Relaxed structures: CdIn2GeO6

One point defect at a time was put into CdIn2GeO6: In-on-Ge antisite; Ne interstitial. The perfect cell has 40 atoms. Its lattice was held, and the atoms relaxed.

A neutral In-on-Ge antisite in CdIn2GeO6 (R3), 40-atom cell, spin-polarized, relaxed in r2SCAN (VASP):
{"group": "R3", "cell": {"a": 10.799, "c": 14.352}, "sites": [["Cd", "3a", 0, 0, 0.0003], ["Cd", "9b", 0.0006, 0.5006, 0.0027], ["Ge", "9b", 0.1663, 0.3341, 0.8564], ["In", "3a", 0, 0, 0.2199], ["In", "3a", 0, 0, 0.5131], ["In", "3a", 0, 0, 0.73], ["In", "9b", 0.0067, 0.5041, 0.7312], ["In", "9b", 0.1677, 0.8307, 0.5541], ["O", "9b", 0.0059, 0.6387, 0.6108], ["O", "9b", 0.0073, 0.3248, 0.7944], ["O", "9b", 0.0111, 0.8267, 0.7933], ["O", "9b", 0.0112, 0.151, 0.6201], ["O", "9b", 0.0187, 0.8337, 0.4508], ["O", "9b", 0.0275, 0.2003, 0.9466], ["O", "9b", 0.1731, 0.1495, 0.1235], ["O", "9b", 0.1749, 0.4738, 0.9468]]}

A neutral In-on-Ge antisite in CdIn2GeO6 (R3), 40-atom cell, spin-polarized, relaxed in PBEsol (VASP):
{"group": "R3", "cell": {"a": 10.801, "c": 14.313}, "sites": [["Cd", "3a", 0, 0, 0.9996], ["Cd", "9b", 0.0009, 0.5006, 0.0025], ["Ge", "9b", 0.1663, 0.3342, 0.8561], ["In", "3a", 0, 0, 0.22], ["In", "3a", 0, 0, 0.5128], ["In", "3a", 0, 0, 0.7302], ["In", "9b", 0.0066, 0.5042, 0.7318], ["In", "9b", 0.1676, 0.8309, 0.5546], ["O", "9b", 0.0055, 0.6388, 0.6112], ["O", "9b", 0.0065, 0.3241, 0.7941], ["O", "9b", 0.0102, 0.1504, 0.6201], ["O", "9b", 0.0103, 0.8259, 0.793], ["O", "9b", 0.0196, 0.834, 0.4505], ["O", "9b", 0.0275, 0.2002, 0.947], ["O", "9b", 0.1724, 0.1486, 0.123], ["O", "9b", 0.1748, 0.4737, 0.9471]]}

A neutral Ne interstitial in CdIn2GeO6 (R3), 40-atom cell, relaxed in r2SCAN (VASP):
{"group": "R3", "cell": {"a": 10.799, "c": 14.352}, "sites": [["Cd", "3a", 0, 0, 0.9925], ["Cd", "9b", 0.1672, 0.3355, 0.3349], ["Ge", "3a", 0, 0, 0.5346], ["Ge", "9b", 0.1631, 0.3341, 0.8548], ["In", "3a", 0, 0, 0.2036], ["In", "3a", 0, 0, 0.7384], ["In", "9b", 0.0004, 0.5045, 0.223], ["In", "9b", 0.1658, 0.334, 0.064], ["Ne", "3a", 0, 0, 0.3624], ["O", "9b", 0.0001, 0.316, 0.7891], ["O", "9b", 0.0013, 0.633, 0.6136], ["O", "9b", 0.0022, 0.8434, 0.4704], ["O", "9b", 0.0083, 0.8216, 0.7945], ["O", "9b", 0.0137, 0.1432, 0.6205], ["O", "9b", 0.025, 0.2016, 0.9455], ["O", "9b", 0.168, 0.4744, 0.9361], ["O", "9b", 0.1785, 0.1544, 0.1176]]}

A neutral Ne interstitial in CdIn2GeO6 (R3), 40-atom cell, relaxed in PBEsol (VASP):
{"group": "R3", "cell": {"a": 10.801, "c": 14.313}, "sites": [["Cd", "3a", 0, 0, 0.9912], ["Cd", "9b", 0.1669, 0.3354, 0.3344], ["Ge", "3a", 0, 0, 0.5349], ["Ge", "9b", 0.163, 0.3343, 0.8544], ["In", "3a", 0, 0, 0.2028], ["In", "3a", 0, 0, 0.7392], ["In", "9b", 0.0003, 0.5046, 0.2235], ["In", "9b", 0.1661, 0.3344, 0.0644], ["Ne", "3a", 0, 0, 0.3628], ["O", "9b", 0.0007, 0.6329, 0.6139], ["O", "9b", 0.003, 0.8432, 0.4706], ["O", "9b", 0.0075, 0.8208, 0.7943], ["O", "9b", 0.0136, 0.1433, 0.6213], ["O", "9b", 0.0181, 0.3503, 0.4555], ["O", "9b", 0.0252, 0.2016, 0.946], ["O", "9b", 0.168, 0.4748, 0.9361], ["O", "9b", 0.1782, 0.1538, 0.1165]]}
